Zr4Si3Ge (P2/m)

Zr4Si3Ge was modelled from Ti4Si3Ge (Pm; itself made from TiSi by substitution) by replacing Ti by Zr.

How was it computed?
The geometry is from PBE (VASP, 500 eV cutoff) under symmetry constraints. Values from the machine-learned potential PET-OMAD-S follow a separate relaxation.

Computing times, on virtual CPUs of a shared server
Method | k-points | One run
PBE (VASP) | 9×11×5 | 4.5 min on 2 CPUs
TPSS (VASP) | 9×11×5 | 4.6 min on 6 CPUs
PET-OMAD-S | n/a | under 1 s on 1 CPU
One run is the wall time to compute the 8-atom cell from scratch, at fixed geometry with those k-points, plus any analysis of its bands, orbitals and charges, which differs between methods.

A machine-learned potential finds that this structure, once disturbed, distorts and gains at least 323 meV per atom. The density of states is a broadened average over interpolated bands, and can be 20% or more from the value at the Fermi level itself.

Where are the atoms?
The crystal is monoclinic (P2/m). Its primitive cell in POSCAR format:
Zr4Si3Ge
1.0
5.0049 0 -0.1068
0 -3.9654 0
0.8862 0 -7.5243
Si Zr Ge
3 4 1
Direct
0.4492 0 0.25
0.4492 0 0.75
0.9492 0.5 0.25
0.9496 0 0.4955
0.4504 0.5 0.4981
0.4481 0.5 0.0019
0.9489 0 0.0045
0.9492 0.5 0.75

What does the calculation predict?
Property | PBE | PET-OMAD-S
Formation energy (eV/atom) | −0.580 | −0.648
Volume per atom (Å³) | 18.62 | 17.89
Bulk modulus (GPa) | n/a | 118
Density of states at E_F (states/eV per atom) | 0.42 | n/a

It has no band gap in PBE, and the states at the Fermi level are mainly Zr d.

What is known of its stability?
At 0 K, PET-OMAD-S finds it unstable, with imaginary vibration at the zone centre (down to 108i cm⁻¹).